Relaxed structures: BaFe2PAs

Biaxial strain was applied to BaFe2PAs in the (110) plane. Positive strain is tensile. The atoms and the rest of the lattice relaxed, so that the only stress is the imposed one.

BaFe2PAs (I4mm), relaxed in PBE (Quantum ESPRESSO):
{"group": "I4mm", "cell": {"a": 3.881, "c": 12.566}, "sites": [["As", "2a", 0, 0, 0.3463], ["Ba", "2a", 0, 0, 0.0046], ["Fe", "4b", 0, 0.5, 0.2438], ["P", "2a", 0, 0, 0.6615]]}

BaFe2PAs (I4mm), relaxed in SCAN (VASP):
{"group": "I4mm", "cell": {"a": 3.835, "c": 12.507}, "sites": [["As", "2a", 0, 0, 0.344], ["Ba", "2a", 0, 0, 0.0037], ["Fe", "4b", 0, 0.5, 0.2447], ["P", "2a", 0, 0, 0.6629]]}

BaFe2PAs (I4mm), -3% biaxial strain in the (110) plane, relaxed in PBEsol (VASP):
{"group": "Fmm2", "cell": {"a": 5.256, "b": 5.511, "c": 11.898}, "sites": [["As", "4a", 0, 0, 0.3496], ["Ba", "4a", 0, 0, 0.0038], ["Fe", "8b", 0.25, 0.25, 0.2443], ["P", "4a", 0, 0, 0.658]]}

BaFe2PAs (I4mm), -3% biaxial strain in the (110) plane, relaxed in SCAN (VASP):
{"group": "Fmm2", "cell": {"a": 5.261, "b": 5.512, "c": 12.132}, "sites": [["As", "4a", 0, 0, 0.3463], ["Ba", "4a", 0, 0, 0.0032], ["Fe", "8b", 0.25, 0.25, 0.2448], ["P", "4a", 0, 0, 0.6608]]}

BaFe2PAs (I4mm), -1.5% biaxial strain in the (110) plane, relaxed in PBEsol (VASP):
{"group": "Fmm2", "cell": {"a": 5.337, "b": 5.464, "c": 12.082}, "sites": [["As", "4a", 0, 0, 0.3483], ["Ba", "4a", 0, 0, 0.004], ["Fe", "8b", 0.25, 0.25, 0.2443], ["P", "4a", 0, 0, 0.6591]]}

BaFe2PAs (I4mm), -1.5% biaxial strain in the (110) plane, relaxed in SCAN (VASP):
{"group": "Fmm2", "cell": {"a": 5.342, "b": 5.469, "c": 12.319}, "sites": [["As", "4a", 0, 0, 0.3451], ["Ba", "4a", 0, 0, 0.0034], ["Fe", "8b", 0.25, 0.25, 0.2448], ["P", "4a", 0, 0, 0.662]]}

BaFe2PAs (I4mm), +1.5% biaxial strain in the (110) plane, relaxed in PBEsol (VASP):
{"group": "Fmm2", "cell": {"a": 5.377, "b": 5.5, "c": 12.45}, "sites": [["As", "4a", 0, 0, 0.6542], ["Ba", "4a", 0, 0, 0.9954], ["Fe", "8b", 0.25, 0.25, 0.2558], ["P", "4a", 0, 0, 0.3388]]}

BaFe2PAs (I4mm), +1.5% biaxial strain in the (110) plane, relaxed in SCAN (VASP):
{"group": "Fmm2", "cell": {"a": 5.382, "b": 5.505, "c": 12.694}, "sites": [["As", "4a", 0, 0, 0.6571], ["Ba", "4a", 0, 0, 0.9959], ["Fe", "8b", 0.25, 0.25, 0.2555], ["P", "4a", 0, 0, 0.3361]]}

BaFe2PAs (I4mm), +3% biaxial strain in the (110) plane, relaxed in PBEsol (VASP):
{"group": "Fmm2", "cell": {"a": 5.335, "b": 5.581, "c": 12.634}, "sites": [["As", "4a", 0, 0, 0.6555], ["Ba", "4a", 0, 0, 0.9949], ["Fe", "8b", 0.25, 0.25, 0.2559], ["P", "4a", 0, 0, 0.3378]]}

BaFe2PAs (I4mm), +3% biaxial strain in the (110) plane, relaxed in PBE (Quantum ESPRESSO):
{"group": "Fmm2", "cell": {"a": 5.402, "b": 5.654, "c": 12.943}, "sites": [["As", "4a", 0, 0, 0.6562], ["Ba", "4a", 0, 0, 0.9944], ["Fe", "8b", 0.25, 0.25, 0.2564], ["P", "4a", 0, 0, 0.3367]]}

BaFe2PAs (I4mm), +3% biaxial strain in the (110) plane, relaxed in SCAN (VASP):
{"group": "Fmm2", "cell": {"a": 5.34, "b": 5.586, "c": 12.882}, "sites": [["As", "4a", 0, 0, 0.6584], ["Ba", "4a", 0, 0, 0.9953], ["Fe", "8b", 0.25, 0.25, 0.2556], ["P", "4a", 0, 0, 0.3352]]}

BaFe2PAs (I4mm), +3% biaxial strain in the (110) plane, other dimensions held, relaxed in PBEsol (VASP):
{"group": "Fmm2", "cell": {"a": 5.419, "b": 5.581, "c": 12.634}, "sites": [["As", "4a", 0, 0, 0.6564], ["Ba", "4a", 0, 0, 0.9951], ["Fe", "8b", 0.25, 0.25, 0.2559], ["P", "4a", 0, 0, 0.3368]]}

BaFe2PAs (I4mm), +3% biaxial strain in the (110) plane, other dimensions held, relaxed in SCAN (VASP):
{"group": "Fmm2", "cell": {"a": 5.424, "b": 5.586, "c": 12.882}, "sites": [["As", "4a", 0, 0, 0.6593], ["Ba", "4a", 0, 0, 0.9955], ["Fe", "8b", 0.25, 0.25, 0.2556], ["P", "4a", 0, 0, 0.3341]]}
